Computed properties of Cd3Mg2S3Te2 (I-4m2)

Cd3Mg2S3Te2 was modelled from Cd3Zn2S3Te2 (I-4m2; itself made from CdS by substitution) by replacing Zn by Mg.

VASP relaxed the cell in PBEsol, with PBE PAW potentials (Mg, S, Cd, Te), a 450 eV cutoff, Gaussian smearing of 0.02 eV. That geometry also served for the hybrid HSE06 (VASP). A copy was also relaxed with the machine-learned potential PET-OMAD-S.

Computing times, on virtual CPUs of a shared Intel Xeon server
Method | k-points | One run
PBEsol (VASP) | 6×6×6 | 2.1 min on 1 CPU
r2SCAN (VASP) | 6×6×6 | 3.7 min on 4 CPUs
HSE06 (VASP) | 4×4×4 | 8.6 min on 16 CPUs
PET-OMAD-S | n/a | under 1 s on 1 CPU
One run is the wall time to compute the 10-atom cell from scratch, at fixed geometry with those k-points, plus any analysis of its bands, orbitals and charges, which differs between methods. Semilocal runs correct the energies, forces and stresses of HSE06 (VASP) for a coarse k-mesh, and a single run's time leaves them out.

Spin-orbit coupling is left out of the properties listed below, though the crystal holds Te. The formation energy's elemental references include the S8 molecule. The HSE06 k-mesh is coarse, which can put its gap about 0.1 eV off.

Property | Method and value
Band gap (eV) | PBEsol gives 0.94, HSE06 gives 1.87
Formation energy (eV/atom) | PBEsol gives −0.732, PET-OMAD-S gives −0.743
Volume per atom (Å³) | PBEsol gives 27.59, PET-OMAD-S gives 27.57
Bulk modulus (GPa) | PBEsol gives 50, PET-OMAD-S gives 49
Harmonic-mean electron mass (m_e) | PBEsol gives 0.137
Shear modulus (GPa) | PBEsol gives 15, PET-OMAD-S gives 15

In PBEsol the gap is nearly direct; the valence edge is mainly Te p; the conduction edge is mainly Cd s and S s.

At 0 K, PBEsol finds no imaginary vibration at the zone centre.

The crystal is tetragonal (I-4m2). Its primitive cell in POSCAR format:
Cd3Mg2S3Te2
1.0
0 -4.301 0
-4.301 0 0
2.1505 -2.1505 -14.9153
S Mg Cd Te
3 2 3 2
Direct
0.75 0.75 0.5
0.5458 0.9542 0.9085
0.9542 0.5458 0.0915
0.7924 0.2076 0.4153
0.2076 0.7924 0.5847
0 0 0
0.408 0.592 0.184
0.592 0.408 0.816
0.3494 0.1506 0.3013
0.1506 0.3494 0.6987